Crystal record: Ga5Al2P2As5 (R3m)

The starting structure is that of GaAs (F-43m), with 2/7 of the Ga replaced by Al and 2/7 of the As replaced by P in one ordered arrangement.

Method
We optimised the atoms and lattice with plane-wave PBE in VASP, keeping the symmetry. We then ran r2SCAN (VASP) on the result. For comparison we relaxed it with the machine-learned potential PET-MAD-S 1.6+D3(BJ).

Computing times, on virtual CPUs of a shared server
Method | k-points | One run
PBE (VASP) | 7×7×7 | 2.5 min on 6 CPUs
r2SCAN (VASP) | 7×7×7 | 28 min on 6 CPUs
PET-MAD-S 1.6+D3(BJ) | n/a | under 1 s on 1 CPU
One run is the wall time to compute the 14-atom cell from scratch, at fixed geometry with those k-points, plus any analysis of its bands, orbitals and charges, which differs between methods.

The formation energy's elemental references include orthorhombic P.

Structure
data_Ga5Al2P2As5
_symmetry_space_group_name_H-M 'R3m'
_symmetry_Int_Tables_number 160
_cell_length_a 4.012
_cell_length_b 4.012
_cell_length_c 68.804
_cell_angle_alpha 90
_cell_angle_beta 90
_cell_angle_gamma 120
loop_
_atom_site_label
_atom_site_fract_x
_atom_site_fract_y
_atom_site_fract_z
Al1 0 0 0
Al2 0 0 0.4273
P1 0 0 0.75
P2 0 0 0.6074
Ga1 0 0 0.7152
Ga2 0 0 0.1424
Ga3 0 0 0.8575
Ga4 0 0 0.5727
Ga5 0 0 0.285
As1 0 0 0.036
As2 0 0 0.4633
As3 0 0 0.1785
As4 0 0 0.8936
As5 0 0 0.3212

Stability
At 0 K, PET-MAD-S 1.6+D3(BJ) finds no imaginary vibration in a supercell of 56 atoms.

Properties
Property | Method and value
Band gap (eV) | PBE gives 0.67, r2SCAN gives 1.09
Formation energy (eV/atom) | PBE gives −0.406, PET-MAD-S 1.6+D3(BJ) gives −0.506
Volume per atom (Å³) | PBE gives 22.84, PET-MAD-S 1.6+D3(BJ) gives 21.75
Bulk modulus (GPa) | PET-MAD-S 1.6+D3(BJ) gives 71

In PBE the gap is direct; the valence edge is mainly As p; the conduction edge is mainly Ga s and As s.